Relaxed structures: Fe9Pt2Ge

A uniaxial stress strained Fe9Pt2Ge along [100]. Positive strain is tensile. Indices refer to the conventional cell of the ordered crystal (Cmmm). The atoms and the rest of the lattice relaxed, so that the only stress is the imposed one.

Fe9Pt2Ge (Cmmm), -0.5% uniaxial strain along [100], spin-polarized, relaxed in PBE (VASP):
{"group": "Cmmm", "cell": {"a": 5.19, "b": 15.722, "c": 3.719}, "sites": [["Fe", "2b", 0, 0.5, 0], ["Fe", "4f", 0.25, 0.25, 0.5], ["Fe", "4i", 0, 0.1645, 0], ["Fe", "8q", 0.2465, 0.0804, 0.5], ["Ge", "2a", 0, 0, 0], ["Pt", "4i", 0, 0.3335, 0]]}

Fe9Pt2Ge (Cmmm), -1% uniaxial strain along [100], spin-polarized, relaxed in PBE (VASP):
{"group": "Cmmm", "cell": {"a": 5.164, "b": 15.712, "c": 3.735}, "sites": [["Fe", "2b", 0, 0.5, 0], ["Fe", "4f", 0.25, 0.25, 0.5], ["Fe", "4i", 0, 0.1646, 0], ["Fe", "8q", 0.2467, 0.0804, 0.5], ["Ge", "2a", 0, 0, 0], ["Pt", "4i", 0, 0.3335, 0]]}

Fe9Pt2Ge (Cmmm), -1.5% uniaxial strain along [100], spin-polarized, relaxed in PBE (VASP):
{"group": "Cmmm", "cell": {"a": 5.138, "b": 15.703, "c": 3.752}, "sites": [["Fe", "2b", 0, 0.5, 0], ["Fe", "4f", 0.25, 0.25, 0.5], ["Fe", "4i", 0, 0.1646, 0], ["Fe", "8q", 0.2469, 0.0804, 0.5], ["Ge", "2a", 0, 0, 0], ["Pt", "4i", 0, 0.3334, 0]]}

Fe9Pt2Ge (Cmmm), -1.5% uniaxial strain along [100], other dimensions held, spin-polarized, relaxed in PBE (VASP):
{"group": "Cmmm", "cell": {"a": 5.138, "b": 15.732, "c": 3.702}, "sites": [["Fe", "2b", 0, 0.5, 0], ["Fe", "4f", 0.25, 0.25, 0.5], ["Fe", "4i", 0, 0.1647, 0], ["Fe", "8q", 0.2466, 0.0803, 0.5], ["Ge", "2a", 0, 0, 0], ["Pt", "4i", 0, 0.3337, 0]]}
